Relaxed structures from a DFT study of interstitial Si in BAs (F-43m)

They can include metastable forms and reference structures, such as a clean host or a free molecule. Learned potentials proposed many of the starting structures, and made any amorphous part.

A periodic cell (As27B27Si, charge +4), relaxed in HSE06:
55
Lattice="-7.1767 0 7.1767 0 7.1767 7.1767 -7.1767 7.1767 0" pbc="T T T"
B -0.026 0.055 0.033
B -2.34 2.368 0.034
B -4.719 2.372 2.41
B -7.197 4.848 2.41
B -9.541 7.203 2.406
As -3.567 3.617 3.571
As -5.95 5.999 3.571
As -8.349 8.395 3.574
B -4.733 0.05 4.742
B -2.387 2.389 4.745
B -9.52 4.837 4.743
B -7.178 7.18 4.745
B -7.149 2.422 4.771
B -4.769 4.798 4.772
As -3.571 5.996 5.943
As -5.959 3.61 5.952
As -8.345 5.999 5.96
As -5.937 8.26 5.979
As -10.746 8.402 5.959
As -8.483 10.81 5.975
Si -5.966 10.781 5.965
B -4.767 2.422 7.149
B -7.149 4.801 7.149
B -9.562 7.184 7.132
B -2.4 4.859 7.215
B -4.709 7.167 7.215
B -7.17 9.575 7.189
As -8.343 3.617 8.34
As -10.745 6.002 8.348
As -5.969 5.995 8.343
As -13.127 8.404 8.341
As -10.75 10.779 8.342
As -8.386 8.363 8.361
As -3.547 8.379 8.376
As -8.365 13.198 8.376
As -5.98 10.762 8.494
B -7.187 2.383 9.533
B -9.56 4.78 9.538
B -4.725 4.843 9.531
B -11.966 7.186 9.539
B -7.139 7.201 9.546
B -9.547 9.609 9.547
As -13.131 10.793 10.604
As -8.388 6.03 10.701
As -10.721 8.359 10.703
As -5.97 8.397 10.746
As -8.351 10.778 10.747
As -10.736 13.187 10.745
B -7.165 4.835 11.928
B -11.911 9.587 11.932
B -9.549 7.198 11.963
As -8.347 8.402 13.118
As -10.6 10.759 13.125
As -13.166 13.325 13.124
B -11.958 11.962 14.308

A periodic cell (As27B27Si, charge +3, net moment 1 μB), relaxed in HSE06:
55
Lattice="-7.1767 0 7.1767 0 7.1767 7.1767 -7.1767 7.1767 0" pbc="T T T"
B -2.372 0.021 2.391
B -4.734 2.381 2.41
B -7.188 4.836 2.41
As -3.57 3.614 3.569
As -5.953 5.998 3.569
As -8.356 8.389 3.571
B -4.74 0.052 4.749
B -2.401 2.389 4.747
B -9.519 4.83 4.748
B -7.181 7.167 4.748
B -7.153 2.418 4.771
B -4.767 4.8 4.771
As -3.57 5.998 5.949
As -5.96 3.61 5.956
As -8.348 5.995 5.96
As -5.951 8.254 5.963
As -10.749 8.4 5.96
As -8.489 10.795 5.962
Si -5.958 10.788 5.958
B -9.548 7.198 7.14
B -7.191 0.05 7.198
B -9.521 2.38 7.198
B -4.769 2.418 7.154
B -11.942 4.804 7.162
B -7.152 4.8 7.154
B -2.399 4.839 7.199
B -4.729 7.169 7.199
B -7.155 9.59 7.166
As -8.348 3.613 8.346
As -5.966 5.995 8.347
As -13.132 8.399 8.346
As -10.75 10.781 8.346
As -10.722 6.024 8.358
As -8.375 8.372 8.359
As -3.559 8.386 8.367
As -8.36 13.187 8.367
As -5.961 10.785 8.493
B -7.184 2.386 9.53
B -9.553 4.79 9.545
B -4.734 4.834 9.53
B -11.956 7.193 9.545
B -7.141 7.201 9.545
B -9.545 9.606 9.545
As -13.136 10.787 10.608
As -8.373 6.021 10.708
As -10.724 8.374 10.708
As -5.968 8.396 10.747
As -8.351 10.78 10.747
As -10.74 13.183 10.749
B -7.175 4.827 11.931
B -11.92 9.571 11.931
B -9.549 7.197 11.955
As -8.351 8.397 13.124
As -10.609 10.777 13.137
As -13.146 13.317 13.138

A periodic cell (As27B27Si, charge +2), relaxed in DD-RSH-CAM:
55
Lattice="-7.1767 0 7.1767 0 7.1767 7.1767 -7.1767 7.1767 0" pbc="T T T"
B -2.368 2.366 0.042
B -4.808 4.805 0.041
B -7.177 7.175 0.014
B -2.367 0.037 2.383
B -4.783 2.393 2.399
B -0.037 2.366 2.381
B -7.14 4.806 2.382
B -2.394 4.78 2.399
B -4.808 7.136 2.383
As -3.588 3.587 3.585
As -5.976 5.972 3.59
As -8.377 8.378 3.591
B -4.808 0.026 4.818
B -7.149 2.369 4.819
B -2.397 2.395 4.788
B -9.571 4.781 4.793
B -4.78 4.778 4.787
B -0.026 4.805 4.819
B -2.37 7.147 4.818
B -7.177 7.175 4.777
B -4.781 9.567 4.793
As -5.976 3.59 5.977
As -8.342 6.006 5.989
As -3.592 5.974 5.978
As -6.012 8.344 5.989
As -10.761 8.374 5.978
As -8.376 10.761 5.976
B -4.808 2.368 7.156
B -7.178 4.771 7.176
B -2.368 4.804 7.156
B -9.579 7.173 7.176
B -4.774 7.177 7.175
B -7.175 9.579 7.176
As -10.765 10.762 8.234
As -5.992 5.989 8.34
As -8.36 8.361 8.34
As -8.374 3.591 8.374
As -10.758 5.976 8.373
As -13.16 8.366 8.378
As -3.595 8.373 8.374
As -5.98 10.759 8.374
As -8.369 13.16 8.377
B -4.8 4.801 9.563
B -7.176 7.175 9.578
B -9.554 9.55 9.562
As -8.373 5.978 10.755
As -10.77 8.23 10.766
As -5.981 8.373 10.755
As -13.297 10.757 10.766
Si -10.766 10.765 10.765
As -8.234 10.769 10.766
As -10.759 13.298 10.766
As -8.37 8.368 13.164
As -13.16 13.158 13.166
As -10.764 10.762 13.301

A periodic cell (As27B27Si, charge +1, net moment 1 μB), relaxed in DD-RSH-CAM:
55
Lattice="-7.1767 0 7.1767 0 7.1767 7.1767 -7.1767 7.1767 0" pbc="T T T"
B -2.376 4.714 2.43
B -4.798 7.14 2.396
Si -1.147 3.226 3.46
As -3.734 3.558 3.605
As -6.011 5.963 3.571
As -8.589 8.09 3.709
B -0.039 4.707 4.742
B -4.84 4.787 4.812
B -7.18 7.134 4.809
B -2.415 7.16 4.79
B -4.775 9.539 4.773
B -9.665 9.54 4.865
As -6.003 3.563 5.971
As -8.393 5.963 5.968
As -3.617 5.972 5.978
As -10.843 8.316 6.02
As -6.007 8.377 5.954
As -8.401 10.751 6.072
B -7.155 4.825 7.123
B -2.409 9.532 7.142
B -4.816 2.37 7.185
B -2.438 4.783 7.2
B -9.587 7.143 7.185
B -0.031 7.15 7.177
B -4.806 7.19 7.163
B -7.195 9.531 7.202
B -4.804 11.927 7.172
As -8.364 3.618 8.18
As -13.16 8.331 8.344
As -10.781 5.929 8.359
As -5.984 5.993 8.357
As -8.401 8.342 8.372
As -3.611 8.371 8.364
As -10.783 10.738 8.362
As -6.01 10.748 8.364
As -8.396 13.135 8.366
B -6.97 2.553 9.395
B -4.736 4.826 9.53
B -2.484 7.096 9.539
B -7.19 7.171 9.568
B -9.588 9.548 9.566
B -4.848 9.531 9.566
B -7.206 11.938 9.567
As -10.776 8.34 10.745
As -12.988 10.827 10.718
As -8.38 6.011 10.764
As -6.013 8.346 10.766
As -8.396 10.741 10.755
As -10.789 13.132 10.763
B -4.815 7.149 11.964
B -7.202 9.55 11.959
B -9.582 11.939 11.954
As -8.387 8.339 13.14
As -10.782 10.746 13.139
As -13.164 13.137 13.155

A periodic cell (As27B27Si), relaxed in DD-RSH-CAM:
55
Lattice="-7.1767 0 7.1767 0 7.1767 7.1767 -7.1767 7.1767 0" pbc="T T T"
Si -7.55 6.775 1.58
B -2.414 0.07 2.423
B -4.765 2.413 2.377
B -7.088 4.782 2.438
As -3.562 3.608 3.561
As -5.917 6.009 3.585
As -8.328 8.408 3.562
B -4.769 0.006 4.763
B -7.167 2.413 4.762
B -2.355 2.398 4.751
B -9.547 4.804 4.764
B -4.758 4.816 4.764
B -7.144 7.198 4.778
As -5.971 3.621 5.925
As -8.348 6.001 5.947
As -3.589 6.009 5.927
As -10.729 8.375 5.921
As -8.348 10.761 5.926
As -5.955 8.4 5.957
B -7.024 0.153 7.02
B -2.556 4.631 6.972
B -4.765 2.404 7.061
B -7.156 4.806 7.146
B -9.543 7.193 7.145
B -9.542 2.414 7.154
B -11.937 4.812 7.155
B -4.761 7.194 7.157
B -7.16 9.595 7.16
As -8.346 3.615 8.339
As -10.734 6.004 8.34
As -5.966 5.998 8.339
As -8.354 8.386 8.338
As -3.565 8.395 8.338
As -13.038 8.486 8.293
As -10.855 10.673 8.287
As -5.958 10.795 8.341
As -9.096 12.454 8.7
B -7.135 2.431 9.531
B -9.545 4.804 9.547
B -4.783 4.789 9.534
B -11.916 7.214 9.537
B -7.155 7.198 9.546
B -9.559 9.573 9.531
As -8.35 6.002 10.737
As -10.731 8.39 10.738
As -5.962 8.392 10.74
As -13.143 10.794 10.739
As -8.346 10.755 10.755
As -10.783 13.177 10.761
B -7.162 4.815 11.949
B -9.536 7.193 11.948
B -11.937 9.592 11.934
As -8.349 8.408 13.118
As -10.742 10.787 13.129
As -13.124 13.179 13.12

A periodic cell (As27B27Si, charge -1, net moment 1 μB), relaxed in DD-RSH-CAM:
55
Lattice="-7.1767 0 7.1767 0 7.1767 7.1767 -7.1767 7.1767 0" pbc="T T T"
Si -1.615 3.187 1.727
B -4.806 7.166 2.381
B -2.472 4.763 2.498
B -7.208 9.504 2.494
As -3.64 3.57 3.627
As -5.988 5.979 3.588
As -8.4 8.328 3.626
B -4.733 4.795 4.756
B -2.431 7.132 4.831
B -7.171 7.232 4.758
B -9.608 9.538 4.827
B -4.84 9.54 4.829
B -7.215 11.931 4.836
B -7.21 2.39 4.872
B -9.578 4.758 4.873
As -5.835 3.62 5.905
As -8.35 6.13 5.912
As -3.619 5.959 6.019
As -10.801 8.344 6.023
As -6.01 8.35 6.019
As -8.413 10.732 6.024
B -6.816 5.141 6.889
As -8.178 3.791 6.971
B -4.863 7.107 7.236
B -9.575 7.159 7.226
B -7.212 9.54 7.227
B -11.986 9.571 7.224
B -9.605 11.934 7.227
B -4.819 11.92 7.227
B -7.225 14.327 7.228
B -2.573 9.393 7.306
As -10.766 5.928 8.398
As -5.997 5.968 8.448
As -3.72 8.248 8.433
As -13.22 8.384 8.396
As -8.405 8.351 8.429
As -10.794 10.741 8.428
As -6.018 10.732 8.42
As -8.413 13.127 8.421
B -7.23 7.136 9.63
B -9.597 9.549 9.634
B -4.844 9.522 9.631
B -12.008 11.914 9.631
B -7.209 11.936 9.619
B -9.623 14.3 9.631
As -8.424 5.933 10.809
As -10.806 8.341 10.803
As -6.043 8.344 10.821
As -13.214 10.723 10.808
As -8.401 10.745 10.82
As -10.802 13.099 10.823
B -12.003 14.319 12.012
As -8.45 8.318 13.214
As -10.828 10.695 13.213
As -13.198 13.125 13.208

A periodic cell (As27B27Si, charge -2), relaxed in DD-RSH-CAM:
55
Lattice="-7.1767 0 7.1767 0 7.1767 7.1767 -7.1767 7.1767 0" pbc="T T T"
B -2.451 4.758 2.437
B -7.208 9.527 2.433
B -4.968 7.015 2.506
As -3.624 3.555 3.639
As -6.101 5.856 3.643
As -8.402 8.335 3.632
Si -4.007 7.984 4.111
B -11.98 7.148 4.847
B -7.226 7.125 4.842
B -9.595 9.537 4.834
B -4.837 4.726 4.852
B -2.454 7.107 4.926
B -4.862 9.545 4.874
As -6.017 3.52 6.04
As -3.616 5.916 6.038
As -8.439 5.955 6.029
As -10.789 8.345 6.033
As -6.008 8.345 6.006
As -8.378 10.769 5.973
B -7.085 9.597 7.115
B -7.22 4.752 7.22
B -2.399 4.815 7.166
B -4.821 7.133 7.223
B -2.429 9.536 7.229
B -4.832 11.891 7.206
B -7.227 14.328 7.223
B -9.618 7.197 7.304
B -11.96 9.536 7.269
As -8.17 8.426 8.263
As -10.722 10.854 8.331
As -8.415 3.559 8.42
As -10.856 5.901 8.409
As -6.01 5.942 8.418
As -13.196 8.303 8.431
As -3.627 8.331 8.416
As -6 10.735 8.398
As -8.401 13.124 8.405
As -10.408 8.365 9.348
B -9.212 9.894 9.263
B -7.19 7.185 9.604
B -4.814 9.537 9.619
B -11.962 11.92 9.612
B -7.25 11.879 9.623
B -9.598 14.316 9.62
As -8.47 6.029 10.769
As -6.001 8.34 10.818
As -13.164 10.714 10.785
As -8.388 10.725 10.818
As -10.792 13.118 10.816
B -7.217 4.796 11.93
B -7.224 9.51 12.023
B -9.608 11.902 12.013
As -8.432 8.32 13.208
As -10.815 10.706 13.188
As -13.2 13.122 13.189

A periodic cell (As27B27Si, charge +4), relaxed in DD-RSH-CAM:
55
Lattice="-7.1767 0 7.1767 0 7.1767 7.1767 -7.1767 7.1767 0" pbc="T T T"
B -4.718 2.375 2.409
B -7.193 4.848 2.407
B -9.544 7.201 2.405
As -3.565 3.617 3.575
As -5.95 6.001 3.575
As -8.348 8.395 3.573
B -4.729 0.065 4.738
B -2.381 2.391 4.744
B -9.505 4.84 4.74
B -7.175 7.186 4.745
B -7.151 2.421 4.772
B -4.767 4.8 4.77
As -3.57 5.997 5.945
As -5.957 3.613 5.952
As -8.337 6.004 5.964
As -5.943 8.262 5.993
As -10.742 8.41 5.964
As -8.482 10.803 5.987
Si -5.975 10.774 5.96
B -4.769 2.424 7.148
B -7.147 4.799 7.148
B -9.571 7.175 7.13
B -7.197 0.055 7.203
B -9.516 2.373 7.205
B -2.397 4.859 7.214
B -4.708 7.169 7.214
B -7.188 9.557 7.205
As -8.342 3.618 8.342
As -10.752 5.995 8.346
As -5.971 5.997 8.342
As -13.126 8.406 8.343
As -10.747 10.778 8.341
As -8.401 8.348 8.374
As -3.544 8.383 8.376
As -8.361 13.201 8.376
As -5.999 10.743 8.502
B -7.186 2.383 9.533
B -9.566 4.781 9.532
B -4.725 4.844 9.523
B -11.965 7.18 9.534
B -7.139 7.195 9.55
B -9.553 9.61 9.552
As -13.123 10.8 10.601
As -8.39 6.025 10.703
As -10.726 8.356 10.705
As -5.972 8.403 10.746
As -8.345 10.777 10.746
As -10.737 13.185 10.751
B -7.157 4.845 11.925
B -11.901 9.595 11.929
B -9.55 7.197 11.961
As -8.348 8.401 13.121
As -10.593 10.769 13.118
As -13.154 13.334 13.117
B -11.973 11.949 14.289

A periodic cell (As27B27Si, charge +3, net moment 1 μB), relaxed in DD-RSH-CAM:
55
Lattice="-7.1767 0 7.1767 0 7.1767 7.1767 -7.1767 7.1767 0" pbc="T T T"
B -2.372 0.021 2.393
B -4.733 2.381 2.41
B -7.188 4.836 2.41
As -3.57 3.615 3.569
As -5.953 5.998 3.569
As -8.356 8.39 3.571
B -4.74 0.052 4.749
B -2.401 2.389 4.748
B -9.519 4.83 4.748
B -7.181 7.167 4.748
B -7.153 2.419 4.771
B -4.767 4.8 4.77
As -3.57 5.997 5.948
As -5.96 3.61 5.955
As -8.348 5.995 5.96
As -5.951 8.254 5.963
As -10.749 8.4 5.96
As -8.489 10.795 5.962
Si -5.959 10.788 5.959
B -9.548 7.198 7.14
B -7.192 0.05 7.198
B -9.521 2.379 7.198
B -4.769 2.419 7.154
B -11.942 4.804 7.162
B -7.152 4.8 7.154
B -2.399 4.84 7.2
B -4.728 7.169 7.2
B -7.156 9.589 7.167
As -8.348 3.614 8.345
As -5.966 5.995 8.346
As -13.131 8.399 8.346
As -10.75 10.781 8.345
As -10.721 6.024 8.358
As -8.376 8.371 8.359
As -3.559 8.386 8.367
As -8.36 13.187 8.367
As -5.961 10.785 8.493
B -7.184 2.386 9.531
B -9.553 4.789 9.544
B -4.734 4.834 9.53
B -11.956 7.193 9.545
B -7.141 7.201 9.544
B -9.545 9.606 9.544
As -13.136 10.787 10.607
As -8.374 6.022 10.707
As -10.723 8.373 10.707
As -5.968 8.396 10.747
As -8.351 10.78 10.747
As -10.741 13.183 10.75
B -7.175 4.827 11.931
B -11.92 9.571 11.931
B -9.549 7.197 11.955
As -8.351 8.397 13.123
As -10.609 10.777 13.137
As -13.146 13.317 13.138

A periodic cell (As27B27Si, charge +2), relaxed in HSE06:
55
Lattice="-7.1767 0 7.1767 0 7.1767 7.1767 -7.1767 7.1767 0" pbc="T T T"
B -7.181 4.781 2.399
B -4.786 7.176 2.4
B -7.164 9.55 2.386
As -3.734 3.583 3.589
Si -1.197 3.587 3.587
As -5.981 5.978 3.576
As -8.381 8.222 3.59
B -7.184 2.397 4.787
B -9.566 4.779 4.786
B -4.813 4.809 4.82
B -7.153 7.145 4.82
B -2.42 7.207 4.82
B -4.758 9.546 4.82
B -9.567 9.57 4.792
B -7.183 11.96 4.792
As -5.986 3.584 5.975
As -8.381 5.976 5.979
As -3.593 5.984 5.991
As -10.798 8.348 5.989
As -5.98 8.37 5.989
As -8.375 10.765 6.13
B -4.786 2.404 7.176
B -7.152 4.809 7.154
B -2.418 4.809 7.221
B -9.564 7.178 7.175
B -4.787 7.177 7.19
B -0.009 7.175 7.175
B -7.153 9.545 7.221
B -2.421 9.544 7.154
B -4.787 11.949 7.175
As -8.375 3.589 8.228
As -10.78 5.988 8.341
As -13.146 8.365 8.342
As -5.978 5.987 8.379
As -8.385 8.376 8.373
As -3.594 8.367 8.378
As -10.766 10.758 8.374
As -5.983 10.772 8.375
As -8.364 13.155 8.373
B -9.585 4.803 9.564
B -4.748 4.809 9.556
B -7.152 7.221 9.557
B -4.825 9.544 9.556
B -9.569 9.573 9.576
B -9.597 14.309 9.557
As -8.368 6.131 10.766
As -10.768 8.375 10.753
As -5.985 8.382 10.771
As -13.015 10.771 10.766
As -8.374 10.765 10.762
As -10.764 13.148 10.77
B -4.786 7.177 11.954
As -8.369 8.377 13.155
As -10.763 10.77 13.152
As -13.128 13.182 13.165

A periodic cell (As27B27Si), relaxed in DD-RSH-CAM:
55
Lattice="-7.1767 0 7.1767 0 7.1767 7.1767 -7.1767 7.1767 0" pbc="T T T"
B -4.76 2.41 2.374
B -7.161 4.809 2.372
As -3.563 3.612 3.557
As -5.961 6.008 3.554
As -9.074 7.659 3.917
Si -7.572 9.197 3.974
B -7.157 2.412 4.762
B -2.404 2.477 4.827
B -4.767 4.806 4.769
B -7.105 7.157 4.821
As -5.964 3.606 5.955
As -8.35 5.961 5.978
As -3.568 6.008 5.952
As -10.779 8.395 5.973
As -5.941 8.416 5.957
As -8.342 10.822 5.97
B -4.771 7.217 7.145
B -7.161 0.031 7.162
B -9.539 2.411 7.164
B -4.767 2.4 7.153
B -11.939 4.809 7.152
B -7.166 4.803 7.158
B -2.364 4.803 7.153
B -9.548 7.198 7.156
B -7.155 9.599 7.17
As -8.35 3.622 8.336
As -10.743 6.004 8.344
As -5.975 6.019 8.314
As -13.124 8.396 8.333
As -8.352 8.396 8.34
As -3.591 8.401 8.317
As -10.734 10.771 8.318
As -5.957 10.79 8.35
As -8.347 13.158 8.319
B -7.021 2.543 9.412
B -2.549 7.023 9.366
B -9.543 4.807 9.547
B -4.769 4.804 9.453
B -11.94 7.204 9.545
B -7.159 7.202 9.537
B -9.547 9.588 9.538
As -8.35 6.011 10.731
As -10.739 8.399 10.731
As -5.966 8.392 10.731
As -8.355 10.779 10.731
As -13.042 10.885 10.684
As -10.853 13.067 10.679
B -7.14 4.828 11.926
B -9.548 7.201 11.938
B -4.781 7.184 11.923
B -11.92 9.612 11.924
B -9.563 11.963 11.926
As -8.353 8.396 13.131
As -10.736 10.783 13.131
As -13.14 13.188 13.13

A periodic cell (As27B27Si, charge +2), relaxed in r2SCAN:
55
Lattice="-7.1767 0 7.1767 0 7.1767 7.1767 -7.1767 7.1767 0" pbc="T T T"
B -7.179 4.781 2.398
B -4.786 7.177 2.404
B -7.169 9.554 2.389
As -3.729 3.584 3.588
Si -1.197 3.587 3.586
As -5.981 5.977 3.582
As -8.381 8.225 3.589
B -7.18 2.395 4.787
B -9.568 4.781 4.787
B -4.812 4.804 4.818
B -0.011 4.781 4.787
B -7.156 7.147 4.818
B -2.416 7.208 4.818
B -4.761 9.549 4.817
B -9.565 9.574 4.787
As -5.984 3.585 5.978
As -8.379 5.978 5.981
As -3.591 5.982 5.985
As -10.794 8.351 5.989
As -5.981 8.371 5.987
As -8.376 10.766 6.125
B -4.784 2.404 7.177
B -7.156 4.806 7.153
B -2.419 4.808 7.217
B -9.564 7.179 7.178
B -4.786 7.176 7.186
B -0.009 7.175 7.178
B -7.156 9.547 7.216
B -2.417 9.547 7.153
B -4.788 11.949 7.177
As -8.376 3.589 8.231
As -10.78 5.988 8.346
As -13.147 8.367 8.347
As -5.979 5.985 8.374
As -8.38 8.376 8.374
As -3.593 8.368 8.375
As -10.767 10.763 8.377
As -5.983 10.767 8.375
As -8.369 13.153 8.373
B -9.581 4.8 9.566
B -4.751 4.809 9.557
B -7.152 7.218 9.558
B -4.821 9.545 9.557
B -9.569 9.573 9.575
B -9.597 14.311 9.557
As -8.369 6.128 10.766
As -10.767 8.377 10.758
As -5.982 8.379 10.767
As -13.02 10.771 10.765
As -8.374 10.765 10.765
As -10.766 13.151 10.768
B -4.786 7.176 11.958
As -8.368 8.376 13.158
As -10.765 10.767 13.154
As -13.132 13.179 13.166

A periodic cell (As27B27Si, charge +1, atomic moments summing to 0.6 μB), relaxed in r2SCAN:
55
Lattice="-7.1767 0 7.1767 0 7.1767 7.1767 -7.1767 7.1767 0" pbc="T T T"
B -2.355 0.049 2.357
B -0.076 2.303 2.365
B -2.411 4.755 2.39
B -4.824 7.108 2.386
As -3.608 3.568 3.579
As -6.008 5.944 3.588
As -8.394 8.349 3.585
B -2.412 2.377 4.777
B -4.801 4.76 4.781
B -0.046 4.78 4.816
B -7.204 7.142 4.788
B -2.388 7.122 4.81
B -4.814 9.476 4.856
As -6.012 3.573 5.961
As -8.388 5.963 5.977
As -3.612 5.96 5.973
As -6.038 8.296 6.018
As -10.781 8.356 5.966
As -8.389 10.745 5.97
B -4.823 2.375 7.138
B -2.351 4.804 7.12
B -7.2 4.75 7.176
B -4.808 7.146 7.184
B -9.596 7.155 7.17
B -7.21 9.549 7.185
B -2.393 9.528 7.201
B -4.824 11.943 7.204
B -7.167 14.334 7.166
As -10.737 10.776 8.173
As -6.022 5.97 8.347
As -8.39 3.564 8.368
As -10.778 5.95 8.362
As -13.16 8.352 8.365
As -8.421 8.36 8.364
As -3.616 8.358 8.362
As -6.012 10.738 8.375
As -8.364 13.153 8.36
B -4.611 4.991 9.387
B -7.211 7.163 9.572
B -9.651 9.587 9.608
B -4.805 9.553 9.567
B -7.185 11.945 9.568
Si -11.134 10.817 10.631
As -6.014 8.365 10.746
As -10.712 13.328 10.72
As -8.386 5.95 10.75
As -10.799 8.219 10.78
As -8.346 10.755 10.764
As -13.441 10.559 10.887
B -9.655 11.917 11.915
B -4.817 7.189 11.952
B -7.193 9.548 11.966
As -13.157 13.132 13.136
As -8.382 8.348 13.155
As -10.785 10.735 13.253

A periodic cell (As27B27Si, charge +1, atomic moments summing to 0.6 μB), relaxed in r2SCAN:
55
Lattice="-7.1767 0 7.1767 0 7.1767 7.1767 -7.1767 7.1767 0" pbc="T T T"
B -2.424 2.405 0.036
B -4.863 4.827 0.061
Si -6.355 6.089 1.119
B -4.784 2.369 2.446
B -0.031 2.431 2.41
B -2.406 4.794 2.43
B -4.875 7.153 2.369
B -2.443 0.023 2.455
B -7.205 4.718 2.489
As -3.599 3.593 3.613
As -8.371 8.37 3.589
As -6.002 5.975 3.719
B -4.748 0.042 4.761
B -7.201 2.388 4.821
B -9.603 4.793 4.823
B -4.783 4.773 4.841
B -0.035 4.795 4.781
B -7.215 7.189 4.842
B -2.415 7.176 4.81
B -9.561 9.575 4.796
B -4.812 9.576 4.807
As -6.009 3.599 5.995
As -8.404 5.982 6.011
As -3.603 5.984 6.002
As -10.755 8.394 5.994
As -5.995 8.371 6
As -8.383 10.767 5.998
B -7 0.225 7.01
B -4.746 2.47 7.166
B -2.463 4.732 7.18
B -7.197 4.798 7.204
B -9.577 7.191 7.208
B -4.802 7.177 7.203
B -7.211 9.54 7.2
As -13.106 8.576 8.346
As -8.405 3.607 8.383
As -10.738 5.99 8.395
As -6.001 5.988 8.39
As -8.398 8.371 8.395
As -3.604 8.371 8.387
As -6.01 10.652 8.413
As -10.782 10.77 8.389
As -8.656 12.981 8.533
B -4.802 4.798 9.588
B -7.196 7.183 9.594
B -9.596 9.565 9.602
As -8.399 5.991 10.777
As -10.784 8.384 10.785
As -6.003 8.379 10.785
As -8.43 10.716 10.832
As -13.174 10.776 10.777
As -10.785 13.169 10.785
As -13.129 13.191 12.999
As -8.414 8.389 13.162
As -10.811 10.777 13.179

A periodic cell (As27B27Si, charge -1, atomic moments summing to 0.6 μB), relaxed in r2SCAN:
55
Lattice="-7.1767 0 7.1767 0 7.1767 7.1767 -7.1767 7.1767 0" pbc="T T T"
Si -7.857 6.397 1.554
B -4.743 2.444 2.426
B -7.095 4.832 2.449
B -9.421 7.368 2.578
As -3.542 3.614 3.61
As -5.934 6.006 3.617
As -8.292 8.513 3.712
B -4.824 4.775 4.737
B -7.194 2.415 4.791
B -9.518 4.833 4.821
B -11.911 7.204 4.828
B -7.108 7.233 4.842
B -9.502 9.631 4.847
As -3.66 5.96 5.827
As -5.983 3.591 5.978
As -8.313 6.022 6.007
As -10.714 8.403 5.996
As -5.91 8.411 6.032
As -8.316 10.791 5.991
B -2.7 4.427 6.846
B -9.517 2.437 7.222
B -11.917 4.824 7.208
B -7.124 4.821 7.21
B -9.52 7.21 7.206
B -4.692 7.194 7.224
B -14.252 7.258 7.196
B -11.994 9.517 7.167
B -7.128 9.62 7.224
As -2.625 5.774 8.169
As -10.85 10.613 8.337
As -8.313 3.626 8.403
As -10.715 6.016 8.399
As -5.917 6.005 8.397
As -13.116 8.412 8.39
As -8.315 8.401 8.395
As -3.511 8.455 8.449
As -5.942 10.823 8.411
B -9.521 4.816 9.6
B -11.915 7.213 9.602
B -7.118 7.202 9.596
B -14.29 9.632 9.628
B -9.529 9.594 9.572
B -11.873 11.998 9.587
As -8.346 10.83 10.748
As -8.317 6.012 10.784
As -10.716 8.409 10.789
As -5.935 8.41 10.793
As -13.104 10.821 10.804
As -10.688 13.234 10.821
B -9.53 7.179 11.977
B -11.911 9.609 12.001
B -14.31 12.013 12.012
As -8.345 8.377 13.199
As -10.71 10.807 13.186
As -13.11 13.21 13.193
